Relaxed structures: BeP2

In BeP2, one P atom in 16 (site 1 of 5) was replaced by Al, Te or Pb. All runs used one cell of 24 atoms, in which the atoms and the lattice relaxed.

BeP2 (C2/c), relaxed in r2SCAN+rVV10:
{"group": "C2/c", "cell": {"a": 10.027, "b": 10.027, "c": 7.9, "beta": 108.45}, "sites": [["Be", "8f", 0.0836, 0.1865, 0.577], ["Be", "8f", 0.1703, 0.4394, 0.9266], ["P", "4e", 0, 0.067, 0.75], ["P", "4e", 0, 0.4423, 0.25], ["P", "8f", 0.0806, 0.312, 0.0791], ["P", "8f", 0.166, 0.0641, 0.4162], ["P", "8f", 0.2463, 0.3122, 0.7532]]}

BeP2 (C2/c), relaxed in HSE12s:
{"group": "C2/c", "cell": {"a": 9.998, "b": 9.998, "c": 7.904, "beta": 108.39}, "sites": [["Be", "8f", 0.0836, 0.1865, 0.5768], ["Be", "8f", 0.1703, 0.4395, 0.927], ["P", "4e", 0, 0.0667, 0.75], ["P", "4e", 0, 0.442, 0.25], ["P", "8f", 0.0807, 0.3119, 0.08], ["P", "8f", 0.1657, 0.0642, 0.4153], ["P", "8f", 0.2466, 0.3123, 0.7533]]}

Al substituting for P (site 1 of 5) in BeP2 (C2/c), 1 in 16, spin-polarized, relaxed in r2SCAN:
24
Lattice="5.0086 -5.1172 0.0568 5.0086 5.1172 0.0568 -2.4164 0 7.5192" pbc="T T T"
Be 3.126 0.579 0.579
P 5.648 -1.873 0.697
P 8.221 0.637 0.694
Be 5.684 3.15 0.677
P 4.405 -0.528 1.937
P 1.912 1.886 1.875
P 4.405 4.415 1.937
P 6.897 1.886 1.998
P 3.161 -1.873 3.176
P 0.588 0.637 3.179
Be 3.125 3.15 3.196
Be 5.683 0.579 3.295
Be 4.499 -2.996 4.328
P 6.891 -0.735 4.412
Be 1.892 -0.601 4.359
P 4.432 1.921 4.42
P 0.746 -1.945 5.631
Al 3.196 -4.527 5.696
P 3.196 0.597 5.696
P 5.647 -1.945 5.761
P -0.499 -0.735 6.98
Be 4.5 -0.601 7.034
P 1.96 1.921 6.973
Be 1.894 -2.996 7.064

Al substituting for P (site 1 of 5) in BeP2 (C2/c), 1 in 16, spin-polarized, relaxed in PBEsol:
24
Lattice="4.981 -5.0436 0.039 4.981 5.0436 0.039 -2.43 0 7.538" pbc="T T T"
Be 3.123 0.573 0.561
P 5.608 -1.858 0.672
P 8.134 0.618 0.687
Be 5.65 3.113 0.652
P 4.373 -0.512 1.923
P 1.932 1.853 1.854
P 4.373 4.33 1.923
P 6.815 1.853 1.993
P 3.139 -1.858 3.175
P 0.613 0.618 3.16
Be 3.097 3.113 3.195
Be 5.624 0.573 3.286
Be 4.52 -2.968 4.262
P 6.839 -0.706 4.4
Be 1.882 -0.604 4.358
P 4.382 1.889 4.407
P 0.733 -1.92 5.63
Al 3.158 -4.369 5.692
P 3.158 0.57 5.692
P 5.584 -1.92 5.755
P -0.522 -0.706 6.985
Be 4.435 -0.604 7.027
P 1.935 1.889 6.978
Be 1.797 -2.968 7.123

Al substituting for P (site 1 of 5) in BeP2 (C2/c), 1 in 16, spin-polarized, relaxed in r2SCAN+rVV10:
24
Lattice="4.9969 -5.1084 0.058 4.9969 5.1084 0.058 -2.4087 0 7.5017" pbc="T T T"
Be 3.117 0.577 0.579
P 5.637 -1.869 0.697
P 8.205 0.636 0.691
Be 5.67 3.142 0.678
P 4.395 -0.524 1.933
P 1.909 1.881 1.872
P 4.395 4.404 1.933
P 6.881 1.881 1.995
P 3.152 -1.869 3.17
P 0.584 0.636 3.176
Be 3.119 3.142 3.188
Be 5.672 0.577 3.288
Be 4.486 -2.99 4.322
P 6.879 -0.734 4.402
Be 1.888 -0.599 4.351
P 4.424 1.917 4.409
P 0.747 -1.942 5.618
Al 3.19 -4.515 5.684
P 3.19 0.594 5.684
P 5.634 -1.942 5.751
Be 1.895 -2.99 7.047
P -0.498 -0.734 6.966
Be 4.493 -0.599 7.018
P 1.956 1.917 6.96

Te substituting for P (site 1 of 5) in BeP2 (C2/c), 1 in 16, relaxed in r2SCAN:
24
Lattice="5.0777 -5.0781 0.0129 5.0777 5.0781 0.0129 -2.5167 0 7.5991" pbc="T T T"
P 5.686 -1.877 0.632
Be 3.216 0.625 0.557
Be 5.738 3.14 0.639
P 8.223 0.642 0.694
P 1.963 1.889 1.835
P 4.449 -0.543 1.913
P 4.449 4.403 1.913
P 6.934 1.889 1.99
P 0.674 0.642 3.132
P 3.211 -1.877 3.193
Be 3.159 3.14 3.186
Be 5.681 0.625 3.268
Be 4.606 -3.062 4.259
P 6.841 -0.791 4.314
Be 1.92 -0.607 4.368
P 4.423 1.916 4.426
Te 3.19 -4.351 5.712
P 0.717 -1.928 5.68
P 5.664 -1.928 5.744
P 3.19 0.595 5.712
P 1.958 1.916 6.999
P -0.46 -0.791 7.11
Be 4.46 -0.607 7.056
Be 1.774 -3.062 7.165

Te substituting for P (site 1 of 5) in BeP2 (C2/c), 1 in 16, relaxed in PBEsol:
24
Lattice="5.0462 -5.0481 0.013 5.0462 5.0481 0.013 -2.5007 0 7.5473" pbc="T T T"
P 5.653 -1.864 0.619
Be 3.196 0.626 0.552
Be 5.7 3.121 0.638
P 8.169 0.635 0.682
P 1.962 1.879 1.821
P 4.421 -0.527 1.9
P 4.421 4.364 1.9
P 6.88 1.879 1.978
P 0.673 0.635 3.117
P 3.189 -1.864 3.18
Be 5.646 0.626 3.247
Be 3.142 3.121 3.162
Be 4.58 -3.042 4.23
P 6.797 -0.788 4.274
Be 1.908 -0.603 4.339
P 4.394 1.905 4.386
P 0.722 -1.916 5.634
Te 3.171 -4.319 5.673
P 5.619 -1.916 5.713
P 3.171 0.578 5.673
Be 4.434 -0.603 7.008
P 1.948 1.905 6.96
Be 1.761 -3.042 7.116
P -0.455 -0.788 7.073

Te substituting for P (site 1 of 5) in BeP2 (C2/c), 1 in 16, relaxed in r2SCAN+rVV10:
24
Lattice="5.0677 -5.0667 0.0137 5.0677 5.0667 0.0137 -2.5105 0 7.58" pbc="T T T"
P 5.676 -1.873 0.63
Be 3.21 0.626 0.557
Be 5.725 3.133 0.64
P 8.206 0.64 0.692
P 1.962 1.885 1.831
P 4.44 -0.539 1.909
P 4.44 4.391 1.909
P 6.918 1.885 1.987
P 0.674 0.64 3.125
P 3.205 -1.873 3.187
Be 3.155 3.133 3.178
Be 5.67 0.626 3.261
Be 4.597 -3.056 4.25
P 6.827 -0.789 4.301
Be 1.917 -0.606 4.359
P 4.414 1.913 4.414
Te 3.185 -4.345 5.699
P 0.718 -1.924 5.665
P 5.652 -1.924 5.732
P 3.185 0.591 5.699
Be 4.453 -0.606 7.038
P 1.955 1.913 6.983
Be 1.773 -3.056 7.147
P -0.458 -0.789 7.096

Te substituting for P (site 1 of 5) in BeP2 (C2/c), 1 in 16, relaxed in HSE06:
24
Lattice="5.0527 -5.0603 0.0032 5.0527 5.0603 0.0032 -2.5187 0 7.5872" pbc="T T T"
Be 3.191 0.619 0.546
P 5.665 -1.868 0.625
Be 5.698 3.128 0.625
P 8.185 0.644 0.679
P 1.954 1.882 1.827
P 4.423 -0.541 1.9
P 4.423 4.385 1.9
P 6.892 1.882 1.974
P 0.661 0.644 3.122
P 3.181 -1.868 3.175
Be 3.148 3.128 3.175
Be 5.655 0.619 3.254
Be 4.573 -3.047 4.239
P 6.815 -0.793 4.304
Be 1.899 -0.605 4.352
P 4.402 1.904 4.41
Te 3.164 -4.326 5.694
P 0.704 -1.919 5.659
P 5.623 -1.919 5.728
P 3.164 0.591 5.694
Be 4.429 -0.605 7.036
P 1.926 1.904 6.977
Be 1.755 -3.047 7.148
P -0.487 -0.793 7.083

Pb substituting for P (site 1 of 5) in BeP2 (C2/c), 1 in 16, spin-polarized, relaxed in r2SCAN:
24
Lattice="5.0489 -5.076 -0.0031 5.0489 5.076 -0.0031 -2.5261 0 7.7002" pbc="T T T"
Be 3.179 0.578 0.519
Be 5.705 3.11 0.635
P 5.648 -1.856 0.654
P 8.174 0.641 0.698
P 1.958 1.86 1.816
P 4.417 -0.507 1.922
P 4.417 4.384 1.922
P 6.877 1.86 2.028
P 0.66 0.641 3.146
P 3.186 -1.856 3.19
Be 3.13 3.11 3.209
Be 5.656 0.578 3.325
Be 4.619 -2.999 4.221
P 6.854 -0.804 4.364
Be 1.887 -0.615 4.417
P 4.402 1.887 4.483
P 0.673 -1.929 5.746
Pb 3.154 -4.21 5.772
P 5.636 -1.929 5.798
P 3.154 0.586 5.772
Be 4.422 -0.615 7.127
P 1.907 1.887 7.062
P -0.546 -0.804 7.181
Be 1.689 -2.999 7.323

Pb substituting for P (site 1 of 5) in BeP2 (C2/c), 1 in 16, spin-polarized, relaxed in PBEsol:
24
Lattice="5.0148 -5.0406 -0.0043 5.0148 5.0406 -0.0043 -2.511 0 7.6583" pbc="T T T"
Be 3.159 0.576 0.51
P 5.611 -1.839 0.641
Be 5.663 3.083 0.637
P 8.112 0.635 0.688
P 1.959 1.845 1.798
P 4.387 -0.486 1.91
P 4.387 4.342 1.91
P 6.815 1.845 2.023
P 0.662 0.635 3.132
P 3.163 -1.839 3.179
Be 3.111 3.083 3.183
Be 5.615 0.576 3.31
Be 4.597 -2.973 4.193
P 6.805 -0.803 4.329
Be 1.873 -0.612 4.394
P 4.37 1.872 4.446
Pb 3.132 -4.167 5.739
P 0.677 -1.914 5.706
P 3.132 0.57 5.739
P 5.587 -1.914 5.773
P 1.894 1.872 7.033
Be 4.39 -0.612 7.085
P -0.542 -0.803 7.15
Be 1.666 -2.973 7.286

Pb substituting for P (site 1 of 5) in BeP2 (C2/c), 1 in 16, spin-polarized, relaxed in r2SCAN+rVV10:
24
Lattice="5.0355 -5.0637 -0.0034 5.0355 5.0637 -0.0034 -2.5199 0 7.6845" pbc="T T T"
Be 3.17 0.577 0.517
Be 5.688 3.1 0.636
P 5.633 -1.85 0.651
P 8.151 0.639 0.695
P 1.955 1.855 1.81
P 4.406 -0.502 1.918
P 4.406 4.371 1.918
P 6.856 1.855 2.026
P 0.66 0.639 3.14
P 3.178 -1.85 3.185
Be 3.123 3.1 3.2
Be 5.641 0.577 3.318
Be 4.608 -2.992 4.213
P 6.837 -0.803 4.353
Be 1.881 -0.614 4.409
P 4.39 1.882 4.471
P 0.672 -1.923 5.732
Pb 3.146 -4.196 5.76
P 5.619 -1.923 5.788
P 3.146 0.582 5.76
P 1.901 1.882 7.049
Be 4.41 -0.614 7.111
P -0.546 -0.803 7.167
Be 1.683 -2.992 7.307
